Computed properties of Se3MoO12 (P4mm)

Se3MoO12 was built from W3MoO12 (P4mm; itself made from WO3 by substitution) by replacing W by Se.

Method
The geometry is from PBEsol (VASP, 520 eV cutoff) under symmetry constraints. Values from the machine-learned potential PET-MAD-S 1.6 follow a separate relaxation.

Computing times, on virtual CPUs of a shared server
Method | k-points | One run
PBEsol (VASP) | 6×6×4 | 3.7 min on 2 CPUs
PET-MAD-S 1.6 | n/a | under 1 s on 1 CPU
One run is the wall time to compute the 16-atom cell from scratch, at fixed geometry with those k-points, plus any analysis of its bands, orbitals and charges, which differs between methods.

A machine-learned potential finds that this structure, once disturbed, distorts and gains at least 234 meV per atom. The density of states is a broadened average over interpolated bands, and can be 20% or more from the value at the Fermi level itself.

Structure
Tetragonal, P4mm (No. 99), with a = 5.034 Å, c = 8.969 Å
O 1b (1/2, 1/2, 0.289), 1a (0, 0, 0.210), 4d (0.263, 0.263, 0.999), 1b (1/2, 1/2, 0.745), 1a (0, 0, 0.743), 4d (0.237, 0.237, 0.506)
Mo 1b (1/2, 1/2, 0.474)
Se 1a (0, 0, 0.030), 1b (1/2, 1/2, 0.926), 1a (0, 0, 0.564)

Properties
Property | PBEsol | PET-MAD-S 1.6
Formation energy (eV/atom) | −0.599 | n/a
Volume per atom (Å³) | 14.20 | 13.91
Density of states within 0.4 eV of E_F (states/eV per atom) | 0.23 | n/a

It has no band gap in PBEsol, and the states at the Fermi level are mainly O p. Local-orbital PBE in the program CP2K disagrees on the formation energy, giving −0.309 eV/atom.

Stability
At 0 K, PET-MAD-S 1.6 finds it unstable, with imaginary vibration at the zone centre (down to 277i cm⁻¹).